CrSnS4 (Cmmm)

CrSnS4 was modelled from CrMnS4 (Cmmm; itself made from MnO2 by substitution) by replacing Mn by Sn.

The geometry is from PBE (VASP, 500 eV cutoff) under symmetry constraints. Values from the machine-learned potential PET-OMat-S follow a separate relaxation.

Computing times, on virtual CPUs of a shared server
Method | k-points | One run
PBE (VASP) | 6×6×10 | 3.3 min on 2 CPUs
PET-OMat-S | n/a | under 1 s on 1 CPU
One run is the wall time to compute the 6-atom cell from scratch, at fixed geometry with those k-points, plus any analysis of its bands, orbitals and charges, which differs between methods.

A machine-learned potential finds that this structure, once disturbed, distorts and gains at least 97 meV per atom. The density of states is a broadened average over interpolated bands, and can be 20% or more from the value at the Fermi level itself. The formation energy's elemental references include the S8 molecule. Bulk CrSnS4 was computed with parallel spins. At its relaxed geometry under PBE, the lower of two antiparallel starts ends within 15 meV per magnetic atom, so the true order is left open.

The crystal is orthorhombic (Cmmm). Its primitive cell in POSCAR format:
CrSnS4
1.0
4.0861 -4.1049 0
4.0861 4.1049 0
0 0 3.7265
S Cr Sn
4 1 1
Direct
0.6759 0.3241 0
0.207 0.207 0.5
0.3241 0.6759 0
0.793 0.793 0.5
0.5 0.5 0.5
0 0 0

At 0 K, PET-OMat-S finds it unstable, with imaginary vibration at the zone centre (down to 163i cm⁻¹).

Property | PBE | PET-OMat-S
Formation energy (eV/atom) | −0.267 | −0.284
Spin moment per atom (μB) | 0.35 | n/a
Volume per atom (Å³) | 20.83 | 20.77
Density of states at E_F (states/eV per atom) | 0.50 | n/a

It has no band gap in PBE, and the states at the Fermi level are mainly S p and Cr d.